Relaxed structures: La3ScZn4

One point defect at a time was put into La3ScZn4: Zn vacancy (5-fold site); Zn-on-La antisite (12-fold site). The perfect cell has 32 atoms. Its lattice was held, and the atoms relaxed.

La3ScZn4 (P4/mmm), relaxed in r2SCAN+D3(BJ)-ATM:
{"group": "P4/mmm", "cell": {"a": 3.545, "c": 15.122}, "sites": [["La", "1a", 0, 0, 0], ["La", "2g", 0, 0, 0.2656], ["Sc", "1b", 0, 0, 0.5], ["Zn", "2h", 0.5, 0.5, 0.1322], ["Zn", "2h", 0.5, 0.5, 0.4068]]}

A neutral Zn vacancy (5-fold site) in La3ScZn4 (P4/mmm), 32-atom cell, relaxed in r2SCAN:
{"group": "I4mm", "cell": {"a": 7.16, "c": 30.202}, "sites": [["La", "8c", 0.2354, 0.2354, 0.75], ["La", "8c", 0.2363, 0.2363, 0.383], ["La", "8c", 0.2414, 0.2414, 0.1169], ["Sc", "8c", 0.2445, 0.2445, 0.0008], ["Zn", "2a", 0, 0, 0.1891], ["Zn", "2a", 0, 0, 0.3091], ["Zn", "2a", 0, 0, 0.4576], ["Zn", "2a", 0, 0, 0.5474], ["Zn", "2a", 0, 0, 0.6775], ["Zn", "2a", 0, 0, 0.8246], ["Zn", "2a", 0, 0, 0.9448], ["Zn", "4b", 0, 0.5, 0.0468], ["Zn", "4b", 0, 0.5, 0.1828], ["Zn", "4b", 0, 0.5, 0.3162], ["Zn", "4b", 0, 0.5, 0.4542]]}

A neutral Zn vacancy (5-fold site) in La3ScZn4 (P4/mmm), 32-atom cell, relaxed in PBEsol:
{"group": "I4mm", "cell": {"a": 7.023, "c": 29.93}, "sites": [["La", "8c", 0.2336, 0.2336, 0.7498], ["La", "8c", 0.2344, 0.2344, 0.3831], ["La", "8c", 0.2385, 0.2385, 0.1166], ["Sc", "8c", 0.243, 0.243, 0.0011], ["Zn", "2a", 0, 0, 0.1905], ["Zn", "2a", 0, 0, 0.3082], ["Zn", "2a", 0, 0, 0.4579], ["Zn", "2a", 0, 0, 0.5485], ["Zn", "2a", 0, 0, 0.6761], ["Zn", "2a", 0, 0, 0.8248], ["Zn", "2a", 0, 0, 0.9445], ["Zn", "4b", 0, 0.5, 0.0474], ["Zn", "4b", 0, 0.5, 0.1825], ["Zn", "4b", 0, 0.5, 0.3163], ["Zn", "4b", 0, 0.5, 0.4538]]}

A neutral Zn vacancy (5-fold site) in La3ScZn4 (P4/mmm), 32-atom cell, relaxed in r2SCAN+D3(BJ)-ATM:
{"group": "I4mm", "cell": {"a": 7.089, "c": 30.244}, "sites": [["La", "8c", 0.233, 0.233, 0.7499], ["La", "8c", 0.2337, 0.2337, 0.3833], ["La", "8c", 0.2377, 0.2377, 0.1164], ["Sc", "8c", 0.2433, 0.2433, 0.001], ["Zn", "2a", 0, 0, 0.1903], ["Zn", "2a", 0, 0, 0.3082], ["Zn", "2a", 0, 0, 0.4583], ["Zn", "2a", 0, 0, 0.5479], ["Zn", "2a", 0, 0, 0.676], ["Zn", "2a", 0, 0, 0.8255], ["Zn", "2a", 0, 0, 0.9444], ["Zn", "4b", 0, 0.5, 0.0467], ["Zn", "4b", 0, 0.5, 0.1824], ["Zn", "4b", 0, 0.5, 0.3166], ["Zn", "4b", 0, 0.5, 0.4542]]}

A neutral Zn-on-La antisite (12-fold site) in La3ScZn4 (P4/mmm), 32-atom cell, relaxed in r2SCAN:
{"group": "I4/mmm", "cell": {"a": 7.16, "c": 30.202}, "sites": [["La", "2b", 0, 0, 0.5], ["La", "4c", 0, 0.5, 0], ["La", "4e", 0, 0, 0.1345], ["La", "4e", 0, 0, 0.3766], ["La", "8g", 0, 0.5, 0.1302], ["Sc", "4d", 0, 0.5, 0.25], ["Sc", "4e", 0, 0, 0.2452], ["Zn", "2a", 0, 0, 0], ["Zn", "16m", 0.2048, 0.2048, 0.0581], ["Zn", "16m", 0.2299, 0.2299, 0.2988]]}

A neutral Zn-on-La antisite (12-fold site) in La3ScZn4 (P4/mmm), 32-atom cell, relaxed in PBEsol:
{"group": "I4/mmm", "cell": {"a": 7.023, "c": 29.93}, "sites": [["La", "2b", 0, 0, 0.5], ["La", "4c", 0, 0.5, 0], ["La", "4e", 0, 0, 0.1353], ["La", "4e", 0, 0, 0.3779], ["La", "8g", 0, 0.5, 0.1305], ["Sc", "4d", 0, 0.5, 0.25], ["Sc", "4e", 0, 0, 0.2437], ["Zn", "2a", 0, 0, 0], ["Zn", "16m", 0.2079, 0.2079, 0.0591], ["Zn", "16m", 0.2265, 0.2265, 0.2994]]}

A neutral Zn-on-La antisite (12-fold site) in La3ScZn4 (P4/mmm), 32-atom cell, relaxed in r2SCAN+D3(BJ)-ATM:
{"group": "I4/mmm", "cell": {"a": 7.089, "c": 30.244}, "sites": [["La", "2b", 0, 0, 0.5], ["La", "4c", 0, 0.5, 0], ["La", "4e", 0, 0, 0.1353], ["La", "4e", 0, 0, 0.3775], ["La", "8g", 0, 0.5, 0.1304], ["Sc", "4d", 0, 0.5, 0.25], ["Sc", "4e", 0, 0, 0.2437], ["Zn", "2a", 0, 0, 0], ["Zn", "16m", 0.2045, 0.2045, 0.0586], ["Zn", "16m", 0.2262, 0.2262, 0.299]]}
